Relaxed structures: NbWMo2

Films of NbWMo2 with (110) faces were cut to different thicknesses. Each has the bulk's composition, and bare surfaces. The in-plane lattice was held at the bulk's, and all atoms relaxed.

NbWMo2 (F-43m), relaxed in r2SCAN:
{"group": "F-43m", "cell": {"a": 6.376}, "sites": [["Mo", "4b", 0, 0, 0.5], ["Mo", "4d", 0.25, 0.25, 0.75], ["Nb", "4a", 0, 0, 0], ["W", "4c", 0.25, 0.25, 0.25]]}

NbWMo2 (F-43m), relaxed in PBEsol:
{"group": "F-43m", "cell": {"a": 6.334}, "sites": [["Mo", "4b", 0, 0, 0.5], ["Mo", "4d", 0.25, 0.25, 0.75], ["Nb", "4a", 0, 0, 0], ["W", "4c", 0.25, 0.25, 0.25]]}

NbWMo2 (F-43m), relaxed in r2SCAN+SOC:
{"group": "F-43m", "cell": {"a": 6.376}, "sites": [["Mo", "4b", 0, 0, 0.5], ["Mo", "4d", 0.25, 0.25, 0.75], ["Nb", "4a", 0, 0, 0], ["W", "4c", 0.25, 0.25, 0.25]]}

The (110) surface of NbWMo2 (F-43m), 4.5 Å film, relaxed in r2SCAN:
8
Lattice="6.3759 0 0 0 4.5085 0 0 0 15.2395" pbc="T T F"
Nb 3.213 2.254 6.427
Mo 1.512 0 6.581
W 4.874 0 6.62
Mo 6.341 2.254 6.708
Mo 3.153 0 8.532
W 1.686 2.254 8.62
Mo 4.7 2.254 8.658
Nb 0.025 0 8.813

The (110) surface of NbWMo2 (F-43m), 4.5 Å film, relaxed in PBEsol:
8
Lattice="6.334 0 0 0 4.4788 0 0 0 15.2395" pbc="T T F"
Nb 3.188 2.239 6.444
Mo 1.507 0 6.598
W 4.836 0 6.625
Mo 6.304 2.239 6.701
Mo 3.137 0 8.539
W 1.669 2.239 8.615
Mo 4.674 2.239 8.642
Nb 0.021 0 8.796

The (110) surface of NbWMo2 (F-43m), 4.5 Å film, relaxed in r2SCAN+SOC:
8
Lattice="6.376 0 0 0 4.5085 0 0 0 15.2395" pbc="T T F"
Nb 3.213 2.254 6.427
Mo 1.513 0 6.585
W 4.872 0 6.619
Mo 6.342 2.254 6.703
Mo 3.154 0 8.537
W 1.684 2.254 8.62
Mo 4.701 2.254 8.654
Nb 0.025 0 8.813

The (110) surface of NbWMo2 (F-43m), 6.7 Å film, relaxed in r2SCAN:
12
Lattice="6.3759 0 0 0 4.5085 0 0 0 17.4789" pbc="T T F"
Nb 3.191 2.254 6.46
Mo 1.572 0 6.568
W 4.803 0 6.574
Mo 6.365 2.254 6.6
Mo 3.198 0 8.739
Nb 6.374 0 8.739
W 1.619 2.254 8.739
Mo 4.766 2.254 8.739
Mo 1.572 0 10.911
W 4.803 0 10.905
Mo 6.365 2.254 10.879
Nb 3.191 2.254 11.019

The (110) surface of NbWMo2 (F-43m), 6.7 Å film, relaxed in PBEsol:
12
Lattice="6.334 0 0 0 4.4788 0 0 0 17.4789" pbc="T T F"
Nb 3.17 2.239 6.486
Mo 1.564 0 6.584
W 4.771 0 6.585
Mo 6.324 2.239 6.613
Mo 3.176 0 8.739
Nb 6.332 0 8.739
W 1.606 2.239 8.739
Mo 4.734 2.239 8.739
Mo 1.564 0 10.895
W 4.771 0 10.894
Mo 6.324 2.239 10.866
Nb 3.17 2.239 10.993

The (110) surface of NbWMo2 (F-43m), 6.7 Å film, relaxed in r2SCAN+SOC:
12
Lattice="6.376 0 0 0 4.5085 0 0 0 17.4789" pbc="T T F"
Nb 3.191 2.254 6.458
Mo 1.571 0 6.567
W 4.803 0 6.573
Mo 6.365 2.254 6.599
Nb 0 0 8.739
Mo 3.198 0 8.739
W 1.619 2.254 8.739
Mo 4.766 2.254 8.739
Mo 1.571 0 10.912
W 4.803 0 10.906
Mo 6.365 2.254 10.88
Nb 3.191 2.254 11.021

The (110) surface of NbWMo2 (F-43m), 9.0 Å film, relaxed in r2SCAN:
16
Lattice="6.3759 0 0 0 4.5085 0 0 0 19.7184" pbc="T T F"
Nb 3.191 2.254 6.468
Mo 1.577 0 6.567
W 4.8 0 6.584
Mo 6.364 2.254 6.607
Mo 3.194 0 8.702
W 1.602 2.254 8.72
Mo 4.777 2.254 8.733
Nb 6.374 0 8.76
Mo 1.59 0 10.986
W 4.79 0 10.998
Mo 0.006 2.254 11.016
Nb 3.186 2.254 10.958
Mo 3.176 0 13.112
W 1.612 2.254 13.135
Mo 4.765 2.254 13.151
Nb 0.003 0 13.251

The (110) surface of NbWMo2 (F-43m), 9.0 Å film, relaxed in PBEsol:
16
Lattice="6.334 0 0 0 4.4788 0 0 0 19.7184" pbc="T T F"
Nb 3.171 2.239 6.495
Mo 1.567 0 6.592
W 4.768 0 6.603
Mo 6.323 2.239 6.621
Mo 3.173 0 8.713
W 1.591 2.239 8.731
Mo 4.745 2.239 8.742
Nb 6.332 0 8.767
Mo 1.578 0 10.977
W 4.759 0 10.988
Mo 0.005 2.239 11.005
Nb 3.165 2.239 10.952
Mo 3.156 0 13.097
W 1.601 2.239 13.115
Mo 4.734 2.239 13.126
Nb 0.004 0 13.224

The (110) surface of NbWMo2 (F-43m), 9.0 Å film, relaxed in r2SCAN+SOC:
16
Lattice="6.376 0 0 0 4.5085 0 0 0 19.7184" pbc="T T F"
Nb 3.192 2.254 6.464
Mo 1.577 0 6.565
W 4.8 0 6.582
Mo 6.363 2.254 6.604
Mo 3.193 0 8.702
W 1.603 2.254 8.719
Mo 4.777 2.254 8.73
Nb 6.375 0 8.759
Mo 1.589 0 10.988
W 4.791 0 10.999
Mo 0.005 2.254 11.016
Nb 3.187 2.254 10.959
Mo 3.175 0 13.114
W 1.612 2.254 13.137
Mo 4.765 2.254 13.153
Nb 0.004 0 13.254
